Relaxed structures: Ga3Al2Sb5

Biaxial strain was applied to Ga3Al2Sb5 in the (0001) plane. Positive strain is tensile. Indices refer to the conventional cell of the ordered crystal (R3m). On the cubic axes of the simpler crystal in which Al and Ga aren't told apart, (0001) is of the type {111}. The atoms and the rest of the lattice relaxed, so that the only stress is the imposed one.

Ga3Al2Sb5 (R3m), +1.5% biaxial strain in the (0001) plane, relaxed in PBE (VASP):
{"group": "R3m", "cell": {"a": 4.467, "c": 53.465}, "sites": [["Al", "3a", 0, 0, 0.3999], ["Al", "3a", 0, 0, 0.9997], ["Ga", "3a", 0, 0, 0.1997], ["Ga", "3a", 0, 0, 0.5997], ["Ga", "3a", 0, 0, 0.7999], ["Sb", "3a", 0, 0, 0.0503], ["Sb", "3a", 0, 0, 0.2501], ["Sb", "3a", 0, 0, 0.4503], ["Sb", "3a", 0, 0, 0.6502], ["Sb", "3a", 0, 0, 0.8502]]}

Ga3Al2Sb5 (R3m), +3% biaxial strain in the (0001) plane, relaxed in PBE (VASP):
{"group": "R3m", "cell": {"a": 4.533, "c": 53.122}, "sites": [["Al", "3a", 0, 0, 0.3997], ["Al", "3a", 0, 0, 0.9995], ["Ga", "3a", 0, 0, 0.1996], ["Ga", "3a", 0, 0, 0.5995], ["Ga", "3a", 0, 0, 0.7997], ["Sb", "3a", 0, 0, 0.0505], ["Sb", "3a", 0, 0, 0.2503], ["Sb", "3a", 0, 0, 0.4505], ["Sb", "3a", 0, 0, 0.6504], ["Sb", "3a", 0, 0, 0.8504]]}

Ga3Al2Sb5 (R3m), +4.5% biaxial strain in the (0001) plane, relaxed in PBE (VASP):
{"group": "R3m", "cell": {"a": 4.599, "c": 52.757}, "sites": [["Al", "3a", 0, 0, 0.0006], ["Al", "3a", 0, 0, 0.6005], ["Ga", "3a", 0, 0, 0.2005], ["Ga", "3a", 0, 0, 0.4007], ["Ga", "3a", 0, 0, 0.8007], ["Sb", "3a", 0, 0, 0.1494], ["Sb", "3a", 0, 0, 0.3494], ["Sb", "3a", 0, 0, 0.5493], ["Sb", "3a", 0, 0, 0.7495], ["Sb", "3a", 0, 0, 0.9493]]}

Ga3Al2Sb5 (R3m), +4.5% biaxial strain in the (0001) plane, other dimensions held, relaxed in PBE (VASP):
{"group": "R3m", "cell": {"a": 4.599, "c": 53.836}, "sites": [["Al", "3a", 0, 0, 0.0004], ["Al", "3a", 0, 0, 0.6003], ["Ga", "3a", 0, 0, 0.2003], ["Ga", "3a", 0, 0, 0.4004], ["Ga", "3a", 0, 0, 0.8004], ["Sb", "3a", 0, 0, 0.1497], ["Sb", "3a", 0, 0, 0.3495], ["Sb", "3a", 0, 0, 0.5496], ["Sb", "3a", 0, 0, 0.7497], ["Sb", "3a", 0, 0, 0.9496]]}
